Relaxed structures: Na2Mg2SbAs

In Na2Mg2SbAs, one Sb atom in 4 was replaced by Ge, Se or Te. All runs used one cell of 24 atoms, in which the atoms and the lattice relaxed.

Ge substituting for Sb in Na2Mg2SbAs (Pmma), 1 in 4, relaxed in PBEsol (GPAW):
{"group": "Fmm2", "cell": {"a": 12.541, "b": 12.599, "c": 14.837}, "sites": [["As", "8b", 0.25, 0.25, 0.3937], ["As", "8d", 0.2494, 0, 0.1056], ["Ge", "4a", 0, 0, 0.3864], ["Mg", "16e", 0.1262, 0.1215, 0.4985], ["Mg", "16e", 0.1298, 0.1247, 0.9992], ["Na", "4a", 0, 0, 0.1826], ["Na", "4a", 0, 0, 0.6738], ["Na", "8b", 0.25, 0.25, 0.1873], ["Na", "8c", 0, 0.2454, 0.3262], ["Na", "8d", 0.2449, 0, 0.3118], ["Sb", "4a", 0, 0, 0.8807], ["Sb", "8c", 0, 0.2489, 0.1183]]}

Se substituting for Sb in Na2Mg2SbAs (Pmma), 1 in 4, relaxed in PBEsol (GPAW):
{"group": "Fmm2", "cell": {"a": 12.682, "b": 12.705, "c": 14.686}, "sites": [["As", "8b", 0.25, 0.25, 0.1081], ["As", "8c", 0, 0.2489, 0.3959], ["Mg", "16e", 0.1247, 0.13, 0.0008], ["Mg", "16e", 0.1259, 0.1307, 0.501], ["Na", "4a", 0, 0, 0.3269], ["Na", "4a", 0, 0, 0.8174], ["Na", "8b", 0.25, 0.25, 0.3131], ["Na", "8c", 0, 0.2443, 0.1894], ["Na", "8d", 0.2478, 0, 0.1736], ["Sb", "4a", 0, 0, 0.1187], ["Sb", "8d", 0.2499, 0, 0.8828], ["Se", "4a", 0, 0, 0.6042]]}

Te substituting for Sb in Na2Mg2SbAs (Pmma), 1 in 4, spin-polarized, relaxed in PBEsol (GPAW):
{"group": "Fmm2", "cell": {"a": 12.742, "b": 12.749, "c": 14.777}, "sites": [["As", "8b", 0.25, 0.25, 0.394], ["As", "8d", 0.2497, 0, 0.1036], ["Mg", "16e", 0.1286, 0.1244, 0.999], ["Mg", "16e", 0.1332, 0.1288, 0.504], ["Na", "4a", 0, 0, 0.1705], ["Na", "4a", 0, 0, 0.6725], ["Na", "8b", 0.25, 0.25, 0.1892], ["Na", "8c", 0, 0.2444, 0.8262], ["Na", "8d", 0.242, 0, 0.8097], ["Sb", "4a", 0, 0, 0.8806], ["Sb", "8c", 0, 0.2494, 0.1177], ["Te", "4a", 0, 0, 0.3833]]}
